Relaxed structures: SrNbRu2Si2

In SrNbRu2Si2, one Nb atom in 4 was replaced by Ti, Zr or W. All runs used one cell of 24 atoms, in which the atoms and the lattice relaxed.

Ti substituting for Nb in SrNbRu2Si2 (P4mm), 1 in 4, relaxed in PBE (VASP):
{"group": "I4mm", "cell": {"a": 8.189, "c": 14.333}, "sites": [["Nb", "2a", 0, 0, 0.8595], ["Nb", "4b", 0, 0.5, 0.3727], ["Ru", "8d", 0, 0.248, 0.9947], ["Ru", "8d", 0, 0.2487, 0.4792], ["Si", "2a", 0, 0, 0.0908], ["Si", "2a", 0, 0, 0.5822], ["Si", "4b", 0, 0.5, 0.0815], ["Si", "8c", 0.2377, 0.2377, 0.8971], ["Sr", "8c", 0.2461, 0.2461, 0.6751], ["Ti", "2a", 0, 0, 0.3748]]}

Zr substituting for Nb in SrNbRu2Si2 (P4mm), 1 in 4, relaxed in PBE (VASP):
{"group": "I4mm", "cell": {"a": 8.21, "c": 14.403}, "sites": [["Nb", "2a", 0, 0, 0.8726], ["Nb", "4b", 0, 0.5, 0.3734], ["Ru", "8d", 0, 0.2478, 0.9889], ["Ru", "8d", 0, 0.2504, 0.486], ["Si", "2a", 0, 0, 0.0919], ["Si", "2a", 0, 0, 0.5808], ["Si", "4b", 0, 0.5, 0.0821], ["Si", "8c", 0.2478, 0.2478, 0.8974], ["Sr", "8c", 0.247, 0.247, 0.6741], ["Zr", "2a", 0, 0, 0.3577]]}

W substituting for Nb in SrNbRu2Si2 (P4mm), 1 in 4, relaxed in PBE (VASP):
{"group": "I4mm", "cell": {"a": 8.163, "c": 14.254}, "sites": [["Nb", "2a", 0, 0, 0.8669], ["Nb", "4b", 0, 0.5, 0.3697], ["Ru", "8d", 0, 0.2485, 0.496], ["Ru", "8d", 0, 0.2505, 0.977], ["Si", "2a", 0, 0, 0.0784], ["Si", "2a", 0, 0, 0.5969], ["Si", "4b", 0, 0.5, 0.0869], ["Si", "8c", 0.2344, 0.2344, 0.3956], ["Sr", "8c", 0.243, 0.243, 0.1755], ["W", "2a", 0, 0, 0.3688]]}
